Relaxed structures: NbZrO4

In NbZrO4, a fraction x of the Zr atoms was replaced by Sn. Every composition used one cell of 12 atoms with 2 of these sites, and the atoms and the lattice relaxed.

NbSnO4 (P-4m2), relaxed in PBEsol (VASP):
{"group": "P-4m2", "cell": {"a": 3.533, "c": 5.148}, "sites": [["Nb", "1c", 0.5, 0.5, 0.5], ["O", "2g", 0, 0.5, 0.2343], ["O", "2g", 0, 0.5, 0.7094], ["Sn", "1a", 0, 0, 0]]}
